ScCa2BiO6 (P4/mmm)

ScCa2BiO6 was derived from ScPb2NbO6 (P4/mmm; itself made from PbTiO3 by substitution) by replacing Nb by Bi, then replacing Pb by Ca.

PBEsol: plane-wave DFT (Quantum ESPRESSO), gave the structure
MACE-MPA-0: machine-learned potential, relaxed for itself
LDA: plane-wave DFT (VASP), relaxed for itself

Computing times, on virtual CPUs of a shared server
Method | k-points | One run
PBEsol (Quantum ESPRESSO) | 6×6×3 | 3.1 min on 2 CPUs
LDA (VASP) | 6×6×3 | not given
MACE-MPA-0 | n/a | under 1 s on 1 CPU
One run is the wall time to compute the 10-atom cell from scratch, at fixed geometry with those k-points, plus any analysis of its bands, orbitals and charges, which differs between methods.

A machine-learned potential finds that this structure, once disturbed, distorts and gains at least 179 meV per atom. Spin-orbit coupling is left out of the properties listed below, though the crystal holds Bi.

The crystal is tetragonal (P4/mmm). Its primitive cell in POSCAR format:
ScCa2BiO6
1.0
4.0884 0 0
0 4.0884 0
0 0 8.1706
O Sc Bi Ca
6 1 1 2
Direct
0 0.5 0
0.5 0 0
0.5 0.5 0.7503
0 0.5 0.5
0.5 0 0.5
0.5 0.5 0.2497
0.5 0.5 0.5
0.5 0.5 0
0 0 0.7016
0 0 0.2984

Bi has 6 O at 2.04 Å.

Band gap (eV): PBEsol gives 0.21, LDA gives 0.32
Formation energy (eV/atom): PBEsol gives −2.282, MACE-MPA-0 gives −2.376, LDA gives −2.600
Volume per atom (Å³): PBEsol gives 13.66, MACE-MPA-0 gives 14.32, LDA gives 13.43

The PBEsol gap is so narrow that the bands may be crossed or inverted.

At 0 K, MACE-MPA-0 finds it unstable, with imaginary vibration at the zone centre (down to 147i cm⁻¹).